Relaxed structures: Ti2Cr2C3

In Ti2Cr2C3, every Cr atom was replaced by V, Mo or W. Each began in the structure of Ti2Cr2C3, and the atoms and the lattice relaxed within its symmetry.

Ti2Mo2C3 (R3m), relaxed in PBEsol (VASP):
{"group": "R3m", "cell": {"a": 3.039, "c": 29.111}, "sites": [["C", "3a", 0, 0, 0.0046], ["C", "3a", 0, 0, 0.4954], ["C", "3a", 0, 0, 0.9159], ["Mo", "3a", 0, 0, 0.2064], ["Mo", "3a", 0, 0, 0.3748], ["Ti", "3a", 0, 0, 0.626], ["Ti", "3a", 0, 0, 0.7919]]}

Ti2Mo2C3 (R3m), held on the lattice of Ti2Cr2C3, relaxed in PBEsol (VASP):
{"group": "R3m", "cell": {"a": 2.973, "c": 27.331}, "sites": [["C", "3a", 0, 0, 0.0051], ["C", "3a", 0, 0, 0.494], ["C", "3a", 0, 0, 0.9167], ["Mo", "3a", 0, 0, 0.2064], ["Mo", "3a", 0, 0, 0.3765], ["Ti", "3a", 0, 0, 0.6261], ["Ti", "3a", 0, 0, 0.7902]]}
